Relaxed structures: C8H8I4

A uniaxial stress strained C8H8I4 along [010]. Positive strain is tensile. The atoms and the rest of the lattice relaxed, so that the only stress is the imposed one.

C8H8I4 (P21/c), relaxed in r2SCAN+D3(BJ):
{"group": "P2_1/c", "cell": {"a": 6.844, "b": 13.119, "c": 8.602, "beta": 127.55}, "sites": [["C", "4e", 0.119, 0.118, 0.2071], ["C", "4e", 0.2716, 0.5057, 0.981], ["C", "4e", 0.3058, 0.0744, 0.3748], ["C", "4e", 0.4282, 0.6008, 0.0232], ["H", "4e", 0.0795, 0.5285, 0.899], ["H", "4e", 0.3292, 0.0263, 0.6208], ["H", "4e", 0.3577, 0.6373, 0.8833], ["H", "4e", 0.4057, 0.655, 0.107], ["I", "4e", 0.1616, 0.2265, 0.0495], ["I", "4e", 0.2563, 0.5873, 0.429]]}

C8H8I4 (P21/c), relaxed in HSE06+D3(BJ):
{"group": "P2_1/c", "cell": {"a": 6.789, "b": 13.032, "c": 8.521, "beta": 127.91}, "sites": [["C", "4e", 0.1144, 0.1183, 0.2031], ["C", "4e", 0.2689, 0.5062, 0.979], ["C", "4e", 0.3036, 0.0744, 0.3726], ["C", "4e", 0.4281, 0.6011, 0.0238], ["H", "4e", 0.0744, 0.5293, 0.8942], ["H", "4e", 0.3251, 0.0262, 0.6196], ["H", "4e", 0.3572, 0.6387, 0.8831], ["H", "4e", 0.4065, 0.6555, 0.1093], ["I", "4e", 0.1567, 0.2266, 0.0449], ["I", "4e", 0.2624, 0.588, 0.4342]]}

C8H8I4 (P21/c), +1% uniaxial strain along [010], relaxed in r2SCAN+D3(BJ):
{"group": "P2_1/c", "cell": {"a": 6.827, "b": 13.264, "c": 8.569, "beta": 127.51}, "sites": [["C", "4e", 0.1203, 0.1181, 0.2082], ["C", "4e", 0.2715, 0.5051, 0.9815], ["C", "4e", 0.3068, 0.0744, 0.3759], ["C", "4e", 0.4263, 0.5997, 0.0218], ["H", "4e", 0.0787, 0.527, 0.8995], ["H", "4e", 0.3306, 0.0261, 0.6225], ["H", "4e", 0.3545, 0.6352, 0.8807], ["H", "4e", 0.4028, 0.6536, 0.1051], ["I", "4e", 0.1641, 0.226, 0.0513], ["I", "4e", 0.256, 0.588, 0.4286]]}

C8H8I4 (P21/c), +1% uniaxial strain along [010], relaxed in rVV10:
{"group": "P2_1/c", "cell": {"a": 6.801, "b": 13.233, "c": 8.496, "beta": 127.54}, "sites": [["C", "4e", 0.116, 0.1186, 0.2019], ["C", "4e", 0.267, 0.5058, 0.9787], ["C", "4e", 0.304, 0.0747, 0.3725], ["C", "4e", 0.4259, 0.6007, 0.0223], ["H", "4e", 0.0721, 0.5286, 0.893], ["H", "4e", 0.3226, 0.0256, 0.6209], ["H", "4e", 0.3549, 0.6372, 0.8798], ["H", "4e", 0.402, 0.6549, 0.1071], ["I", "4e", 0.1605, 0.2269, 0.0399], ["I", "4e", 0.2674, 0.5884, 0.4382]]}

C8H8I4 (P21/c), +1% uniaxial strain along [010], relaxed in HSE06+D3(BJ):
{"group": "P2_1/c", "cell": {"a": 6.764, "b": 13.168, "c": 8.483, "beta": 127.81}, "sites": [["C", "4e", 0.1155, 0.1182, 0.2033], ["C", "4e", 0.2678, 0.5058, 0.9786], ["C", "4e", 0.3042, 0.0742, 0.3729], ["C", "4e", 0.4263, 0.6001, 0.0227], ["H", "4e", 0.0726, 0.5282, 0.893], ["H", "4e", 0.3241, 0.0259, 0.6199], ["H", "4e", 0.3552, 0.6369, 0.8812], ["H", "4e", 0.4035, 0.654, 0.1077], ["I", "4e", 0.1596, 0.2258, 0.0459], ["I", "4e", 0.2627, 0.5887, 0.4347]]}

C8H8I4 (P21/c), +2% uniaxial strain along [010], relaxed in r2SCAN+D3(BJ):
{"group": "P2_1/c", "cell": {"a": 6.804, "b": 13.395, "c": 8.539, "beta": 127.43}, "sites": [["C", "4e", 0.1213, 0.118, 0.2084], ["C", "4e", 0.2704, 0.5046, 0.981], ["C", "4e", 0.3075, 0.0741, 0.3761], ["C", "4e", 0.4244, 0.5986, 0.0207], ["H", "4e", 0.0767, 0.5259, 0.8982], ["H", "4e", 0.3294, 0.0259, 0.6225], ["H", "4e", 0.3526, 0.6334, 0.8789], ["H", "4e", 0.3996, 0.6521, 0.1035], ["I", "4e", 0.1674, 0.2248, 0.052], ["I", "4e", 0.2563, 0.589, 0.4289]]}

C8H8I4 (P21/c), +2% uniaxial strain along [010], relaxed in rVV10:
{"group": "P2_1/c", "cell": {"a": 6.791, "b": 13.364, "c": 8.451, "beta": 127.49}, "sites": [["C", "4e", 0.1163, 0.1185, 0.2025], ["C", "4e", 0.2667, 0.506, 0.9783], ["C", "4e", 0.3042, 0.0744, 0.373], ["C", "4e", 0.4254, 0.6, 0.021], ["H", "4e", 0.0715, 0.5285, 0.8919], ["H", "4e", 0.322, 0.0244, 0.6215], ["H", "4e", 0.3543, 0.6357, 0.8774], ["H", "4e", 0.401, 0.6541, 0.1055], ["I", "4e", 0.1611, 0.2272, 0.0418], ["I", "4e", 0.2674, 0.5884, 0.4386]]}

C8H8I4 (P21/c), +2% uniaxial strain along [010], relaxed in HSE06+D3(BJ):
{"group": "P2_1/c", "cell": {"a": 6.751, "b": 13.299, "c": 8.447, "beta": 127.76}, "sites": [["C", "4e", 0.1161, 0.1181, 0.2035], ["C", "4e", 0.2673, 0.5056, 0.9782], ["C", "4e", 0.3046, 0.0738, 0.373], ["C", "4e", 0.4253, 0.5991, 0.022], ["H", "4e", 0.0717, 0.5276, 0.892], ["H", "4e", 0.3234, 0.0256, 0.6202], ["H", "4e", 0.3541, 0.6355, 0.8798], ["H", "4e", 0.4019, 0.6525, 0.107], ["I", "4e", 0.161, 0.2254, 0.0469], ["I", "4e", 0.2627, 0.5889, 0.4351]]}

C8H8I4 (P21/c), +3% uniaxial strain along [010], relaxed in r2SCAN+D3(BJ):
{"group": "P2_1/c", "cell": {"a": 6.803, "b": 13.527, "c": 8.497, "beta": 127.43}, "sites": [["C", "4e", 0.1213, 0.1177, 0.2083], ["C", "4e", 0.2702, 0.5048, 0.9805], ["C", "4e", 0.3075, 0.0737, 0.3759], ["C", "4e", 0.4244, 0.5978, 0.0203], ["H", "4e", 0.0765, 0.526, 0.8969], ["H", "4e", 0.3287, 0.0252, 0.6228], ["H", "4e", 0.3526, 0.6322, 0.8777], ["H", "4e", 0.3995, 0.6509, 0.1032], ["I", "4e", 0.167, 0.2247, 0.0527], ["I", "4e", 0.2563, 0.5888, 0.4295]]}

C8H8I4 (P21/c), +3% uniaxial strain along [010], relaxed in rVV10:
{"group": "P2_1/c", "cell": {"a": 6.768, "b": 13.495, "c": 8.414, "beta": 127.43}, "sites": [["C", "4e", 0.1167, 0.1183, 0.2018], ["C", "4e", 0.2653, 0.5056, 0.9773], ["C", "4e", 0.3044, 0.074, 0.3723], ["C", "4e", 0.4241, 0.5989, 0.0209], ["H", "4e", 0.0694, 0.5277, 0.8898], ["H", "4e", 0.3197, 0.0247, 0.6207], ["H", "4e", 0.3533, 0.6344, 0.877], ["H", "4e", 0.3986, 0.6522, 0.1055], ["I", "4e", 0.1631, 0.2262, 0.0414], ["I", "4e", 0.2683, 0.5893, 0.4392]]}

C8H8I4 (P21/c), +3% uniaxial strain along [010], relaxed in HSE06+D3(BJ):
{"group": "P2_1/c", "cell": {"a": 6.738, "b": 13.429, "c": 8.413, "beta": 127.73}, "sites": [["C", "4e", 0.1166, 0.118, 0.2037], ["C", "4e", 0.2666, 0.5054, 0.9776], ["C", "4e", 0.305, 0.0735, 0.3732], ["C", "4e", 0.4242, 0.5982, 0.021], ["H", "4e", 0.0704, 0.527, 0.8906], ["H", "4e", 0.3224, 0.0251, 0.6203], ["H", "4e", 0.3527, 0.6339, 0.878], ["H", "4e", 0.3998, 0.6513, 0.1057], ["I", "4e", 0.1627, 0.2248, 0.0478], ["I", "4e", 0.263, 0.5895, 0.4355]]}

C8H8I4 (P21/c), +3% uniaxial strain along [010], other dimensions held, relaxed in r2SCAN+D3(BJ):
{"group": "P2_1/c", "cell": {"a": 6.837, "b": 13.527, "c": 8.603, "beta": 127.52}, "sites": [["C", "4e", 0.1232, 0.1177, 0.2117], ["C", "4e", 0.2721, 0.5043, 0.9818], ["C", "4e", 0.3088, 0.074, 0.3779], ["C", "4e", 0.424, 0.5977, 0.0197], ["H", "4e", 0.079, 0.525, 0.8999], ["H", "4e", 0.3325, 0.0256, 0.6231], ["H", "4e", 0.3511, 0.6318, 0.8783], ["H", "4e", 0.3992, 0.6508, 0.1017], ["I", "4e", 0.1687, 0.2244, 0.0574], ["I", "4e", 0.253, 0.5885, 0.4258]]}

C8H8I4 (P21/c), +3% uniaxial strain along [010], other dimensions held, relaxed in rVV10:
{"group": "P2_1/c", "cell": {"a": 6.82, "b": 13.495, "c": 8.538, "beta": 127.6}, "sites": [["C", "4e", 0.1182, 0.118, 0.205], ["C", "4e", 0.2676, 0.5053, 0.9784], ["C", "4e", 0.3053, 0.0741, 0.3739], ["C", "4e", 0.4247, 0.5988, 0.0209], ["H", "4e", 0.0727, 0.5272, 0.8928], ["H", "4e", 0.3236, 0.0251, 0.6204], ["H", "4e", 0.353, 0.6344, 0.8786], ["H", "4e", 0.3999, 0.652, 0.1048], ["I", "4e", 0.1636, 0.2257, 0.046], ["I", "4e", 0.2651, 0.5884, 0.4359]]}

C8H8I4 (P21/c), +3% uniaxial strain along [010], other dimensions held, relaxed in HSE06+D3(BJ):
{"group": "P2_1/c", "cell": {"a": 6.779, "b": 13.429, "c": 8.518, "beta": 127.86}, "sites": [["C", "4e", 0.1186, 0.1179, 0.2067], ["C", "4e", 0.2685, 0.505, 0.9787], ["C", "4e", 0.3063, 0.0738, 0.3749], ["C", "4e", 0.424, 0.5981, 0.0205], ["H", "4e", 0.073, 0.5262, 0.8933], ["H", "4e", 0.326, 0.0255, 0.6204], ["H", "4e", 0.3518, 0.6335, 0.8786], ["H", "4e", 0.3999, 0.6512, 0.1041], ["I", "4e", 0.1643, 0.2243, 0.052], ["I", "4e", 0.2596, 0.5893, 0.4321]]}
